Relaxed structures: CdZnS2

Biaxial strain was applied to CdZnS2 in the (100) plane. Positive strain is tensile. Indices refer to the conventional cell of the ordered crystal (Ima2). On the cubic axes of the simpler crystal in which Zn and Cd aren't told apart, (100) is of the type {110}. The atoms and the rest of the lattice relaxed, so that the only stress is the imposed one.

CdZnS2 (Ima2), -1.5% biaxial strain in the (100) plane, relaxed in r2SCAN (VASP):
{"group": "Ima2", "cell": {"a": 8.079, "b": 7.884, "c": 11.066}, "sites": [["Cd", "4a", 0, 0, 0.7507], ["Cd", "4b", 0.25, 0.2442, 0.5033], ["S", "4b", 0.25, 0.5114, 0.3817], ["S", "4b", 0.25, 0.5129, 0.867], ["S", "8c", 0.0142, 0.7374, 0.6236], ["Zn", "4a", 0, 0, 0.2502], ["Zn", "4b", 0.25, 0.7488, 0.9999]]}

CdZnS2 (Ima2), -1.5% biaxial strain in the (100) plane, relaxed in PBE (VASP):
{"group": "Ima2", "cell": {"a": 8.151, "b": 7.951, "c": 11.177}, "sites": [["Cd", "4a", 0, 0, 0.7505], ["Cd", "4b", 0.25, 0.2453, 0.5026], ["S", "4b", 0.25, 0.5117, 0.3811], ["S", "4b", 0.25, 0.5124, 0.8676], ["S", "8c", 0.0134, 0.7377, 0.6237], ["Zn", "4a", 0, 0, 0.2505], ["Zn", "4b", 0.25, 0.7488, 0.0004]]}

CdZnS2 (Ima2), -3% biaxial strain in the (100) plane, relaxed in r2SCAN (VASP):
{"group": "Ima2", "cell": {"a": 8.203, "b": 7.764, "c": 10.898}, "sites": [["Cd", "4a", 0, 0, 0.7539], ["Cd", "4b", 0.25, 0.2421, 0.5074], ["S", "4b", 0.25, 0.5094, 0.3809], ["S", "4b", 0.25, 0.5118, 0.8644], ["S", "8c", 0.0154, 0.7382, 0.6216], ["Zn", "4a", 0, 0, 0.2505], ["Zn", "4b", 0.25, 0.7475, 0.9996]]}

CdZnS2 (Ima2), -3% biaxial strain in the (100) plane, relaxed in PBE (VASP):
{"group": "Ima2", "cell": {"a": 8.269, "b": 7.83, "c": 11.007}, "sites": [["Cd", "4a", 0, 0, 0.7465], ["Cd", "4b", 0.25, 0.2437, 0.994], ["S", "4b", 0.25, 0.5105, 0.1196], ["S", "4b", 0.25, 0.5116, 0.6349], ["S", "8c", 0.0143, 0.7384, 0.8781], ["Zn", "4a", 0, 0, 0.2493], ["Zn", "4b", 0.25, 0.7472, 0.4996]]}

CdZnS2 (Ima2), -4.5% biaxial strain in the (100) plane, relaxed in r2SCAN (VASP):
{"group": "Ima2", "cell": {"a": 8.336, "b": 7.644, "c": 10.729}, "sites": [["Cd", "4a", 0, 0, 0.7583], ["Cd", "4b", 0.25, 0.2398, 0.5115], ["S", "4b", 0.25, 0.5083, 0.3808], ["S", "4b", 0.25, 0.5101, 0.8607], ["S", "8c", 0.0162, 0.7401, 0.6194], ["Zn", "4a", 0, 0, 0.25], ["Zn", "4b", 0.25, 0.7445, 0.9998]]}

CdZnS2 (Ima2), -4.5% biaxial strain in the (100) plane, relaxed in PBE (VASP):
{"group": "Ima2", "cell": {"a": 8.394, "b": 7.709, "c": 10.837}, "sites": [["Cd", "4a", 0, 0, 0.7571], ["Cd", "4b", 0.25, 0.2412, 0.51], ["S", "4b", 0.25, 0.5086, 0.3798], ["S", "4b", 0.25, 0.5106, 0.8622], ["S", "8c", 0.0152, 0.7396, 0.6199], ["Zn", "4a", 0, 0, 0.2507], ["Zn", "4b", 0.25, 0.7459, 0.0003]]}

CdZnS2 (Ima2), -4.5% biaxial strain in the (100) plane, other dimensions held, relaxed in r2SCAN (VASP):
{"group": "Ima2", "cell": {"a": 7.963, "b": 7.644, "c": 10.729}, "sites": [["Cd", "4a", 0, 0, 0.7537], ["Cd", "4b", 0.25, 0.2387, 0.5077], ["S", "4b", 0.25, 0.5084, 0.3833], ["S", "4b", 0.25, 0.5121, 0.8629], ["S", "8c", 0.0164, 0.7385, 0.622], ["Zn", "4a", 0, 0, 0.2498], ["Zn", "4b", 0.25, 0.7453, 0.9986]]}

CdZnS2 (Ima2), -4.5% biaxial strain in the (100) plane, other dimensions held, relaxed in PBE (VASP):
{"group": "Ima2", "cell": {"a": 8.043, "b": 7.709, "c": 10.837}, "sites": [["Cd", "4a", 0, 0, 0.7524], ["Cd", "4b", 0.25, 0.2413, 0.5066], ["S", "4b", 0.25, 0.5092, 0.3815], ["S", "4b", 0.25, 0.512, 0.8645], ["S", "8c", 0.0153, 0.7377, 0.6222], ["Zn", "4a", 0, 0, 0.2513], ["Zn", "4b", 0.25, 0.7466, 0.9993]]}
